Relaxed structures: LaSO

In LaSO, every La atom was replaced by Sc or Y. Each began in the structure of LaSO, and the atoms and the lattice relaxed within its symmetry.

LaSO (Cmce), relaxed in r2SCAN:
{"group": "Cmce", "cell": {"a": 13.269, "b": 5.951, "c": 5.945}, "sites": [["La", "8d", 0.1612, 0, 0], ["O", "8e", 0.25, 0.2442, 0.75], ["S", "8f", 0, 0.1247, 0.375]]}

LaSO (Cmce), relaxed in r2SCAN+rVV10:
{"group": "Cmce", "cell": {"a": 13.198, "b": 5.931, "c": 5.926}, "sites": [["La", "8d", 0.1609, 0, 0], ["O", "8e", 0.25, 0.2444, 0.75], ["S", "8f", 0, 0.1251, 0.3746]]}

ScSO (Cmce), relaxed in PBEsol:
{"group": "Cmce", "cell": {"a": 11.567, "b": 5.343, "c": 5.323}, "sites": [["O", "8e", 0.25, 0.2371, 0.75], ["S", "8f", 0, 0.1369, 0.3612], ["Sc", "8d", 0.1677, 0, 0]]}

ScSO (Cmce), relaxed in r2SCAN+rVV10:
{"group": "Cmce", "cell": {"a": 11.587, "b": 5.386, "c": 5.36}, "sites": [["O", "8e", 0.25, 0.2355, 0.75], ["S", "8f", 0, 0.1347, 0.3632], ["Sc", "8d", 0.1678, 0, 0]]}

YSO (Cmce), relaxed in r2SCAN:
{"group": "Cmce", "cell": {"a": 12.413, "b": 5.668, "c": 5.659}, "sites": [["O", "8e", 0.25, 0.2421, 0.75], ["S", "8f", 0, 0.1301, 0.3693], ["Y", "8d", 0.1644, 0, 0]]}

YSO (Cmce), relaxed in PBEsol:
{"group": "Cmce", "cell": {"a": 12.324, "b": 5.606, "c": 5.599}, "sites": [["O", "8e", 0.25, 0.2431, 0.75], ["S", "8f", 0, 0.1323, 0.3671], ["Y", "8d", 0.1639, 0, 0]]}

YSO (Cmce), relaxed in r2SCAN+rVV10:
{"group": "Cmce", "cell": {"a": 12.353, "b": 5.652, "c": 5.644}, "sites": [["O", "8e", 0.25, 0.2422, 0.75], ["S", "8f", 0, 0.1304, 0.369], ["Y", "8d", 0.1641, 0, 0]]}

YSO (Cmce), held on the lattice of LaSO, relaxed in r2SCAN:
{"group": "Cmce", "cell": {"a": 13.269, "b": 5.951, "c": 5.945}, "sites": [["O", "8e", 0.25, 0.2392, 0.75], ["S", "8f", 0, 0.1264, 0.373], ["Y", "8d", 0.1699, 0, 0]]}

YSO (Cmce), held on the lattice of LaSO, relaxed in PBEsol:
{"group": "Cmce", "cell": {"a": 13.159, "b": 5.869, "c": 5.865}, "sites": [["O", "8e", 0.25, 0.2412, 0.75], ["S", "8f", 0, 0.1287, 0.3707], ["Y", "8d", 0.1692, 0, 0]]}

YSO (Cmce), held on the lattice of LaSO, relaxed in r2SCAN+rVV10:
{"group": "Cmce", "cell": {"a": 13.198, "b": 5.931, "c": 5.926}, "sites": [["O", "8e", 0.25, 0.2396, 0.75], ["S", "8f", 0, 0.1269, 0.3725], ["Y", "8d", 0.1695, 0, 0]]}
